Relaxed structures: Li2AuGe

In Li2AuGe, every Au atom was replaced by Cu or Zn. Each began in the structure of Li2AuGe, and the atoms and the lattice relaxed within its symmetry.

Li2AuGe (F-43m), relaxed in PBE+D3 (VASP):
{"group": "F-43m", "cell": {"a": 6.126}, "sites": [["Au", "4c", 0.25, 0.25, 0.25], ["Ge", "4a", 0, 0, 0], ["Li", "4b", 0, 0, 0.5], ["Li", "4d", 0.25, 0.25, 0.75]]}

Li2AuGe (F-43m), relaxed in LAK (VASP):
{"group": "F-43m", "cell": {"a": 6.241}, "sites": [["Au", "4c", 0.25, 0.25, 0.25], ["Ge", "4a", 0, 0, 0], ["Li", "4b", 0, 0, 0.5], ["Li", "4d", 0.25, 0.25, 0.75]]}

Li2AuGe (F-43m), relaxed in AM05 (SIESTA):
{"group": "F-43m", "cell": {"a": 6.175}, "sites": [["Au", "4c", 0.25, 0.25, 0.25], ["Ge", "4a", 0, 0, 0], ["Li", "4b", 0, 0, 0.5], ["Li", "4d", 0.25, 0.25, 0.75]]}

Li2CuGe (F-43m), relaxed in PBE (GPAW):
{"group": "F-43m", "cell": {"a": 5.993}, "sites": [["Cu", "4c", 0.25, 0.25, 0.25], ["Ge", "4a", 0, 0, 0], ["Li", "4b", 0, 0, 0.5], ["Li", "4d", 0.25, 0.25, 0.75]]}

Li2CuGe (F-43m), relaxed in PBE+D3 (VASP):
{"group": "F-43m", "cell": {"a": 5.873}, "sites": [["Cu", "4c", 0.25, 0.25, 0.25], ["Ge", "4a", 0, 0, 0], ["Li", "4b", 0, 0, 0.5], ["Li", "4d", 0.25, 0.25, 0.75]]}

Li2CuGe (F-43m), relaxed in LAK (VASP):
{"group": "F-43m", "cell": {"a": 5.964}, "sites": [["Cu", "4c", 0.25, 0.25, 0.25], ["Ge", "4a", 0, 0, 0], ["Li", "4b", 0, 0, 0.5], ["Li", "4d", 0.25, 0.25, 0.75]]}

Li2CuGe (F-43m), relaxed in AM05 (SIESTA):
{"group": "F-43m", "cell": {"a": 5.908}, "sites": [["Cu", "4c", 0.25, 0.25, 0.25], ["Ge", "4a", 0, 0, 0], ["Li", "4b", 0, 0, 0.5], ["Li", "4d", 0.25, 0.25, 0.75]]}

Li2ZnGe (F-43m), relaxed in PBE (GPAW):
{"group": "F-43m", "cell": {"a": 6.177}, "sites": [["Ge", "4a", 0, 0, 0], ["Li", "4b", 0, 0, 0.5], ["Li", "4d", 0.25, 0.25, 0.75], ["Zn", "4c", 0.25, 0.25, 0.25]]}

Li2ZnGe (F-43m), relaxed in LAK (VASP):
{"group": "F-43m", "cell": {"a": 6.141}, "sites": [["Ge", "4a", 0, 0, 0], ["Li", "4b", 0, 0, 0.5], ["Li", "4d", 0.25, 0.25, 0.75], ["Zn", "4c", 0.25, 0.25, 0.25]]}

Li2ZnGe (F-43m), relaxed in AM05 (SIESTA):
{"group": "F-43m", "cell": {"a": 6.082}, "sites": [["Ge", "4a", 0, 0, 0], ["Li", "4b", 0, 0, 0.5], ["Li", "4d", 0.25, 0.25, 0.75], ["Zn", "4c", 0.25, 0.25, 0.25]]}

Li2CuGe (F-43m), held on the lattice of Li2AuGe, relaxed in PBE (GPAW):
{"group": "F-43m", "cell": {"a": 6.254}, "sites": [["Cu", "4c", 0.25, 0.25, 0.25], ["Ge", "4a", 0, 0, 0], ["Li", "4b", 0, 0, 0.5], ["Li", "4d", 0.25, 0.25, 0.75]]}

Li2CuGe (F-43m), held on the lattice of Li2AuGe, relaxed in LAK (VASP):
{"group": "F-43m", "cell": {"a": 6.241}, "sites": [["Cu", "4c", 0.25, 0.25, 0.25], ["Ge", "4a", 0, 0, 0], ["Li", "4b", 0, 0, 0.5], ["Li", "4d", 0.25, 0.25, 0.75]]}

Li2CuGe (F-43m), held on the lattice of Li2AuGe, relaxed in AM05 (SIESTA):
{"group": "F-43m", "cell": {"a": 6.175}, "sites": [["Cu", "4c", 0.25, 0.25, 0.25], ["Ge", "4a", 0, 0, 0], ["Li", "4b", 0, 0, 0.5], ["Li", "4d", 0.25, 0.25, 0.75]]}
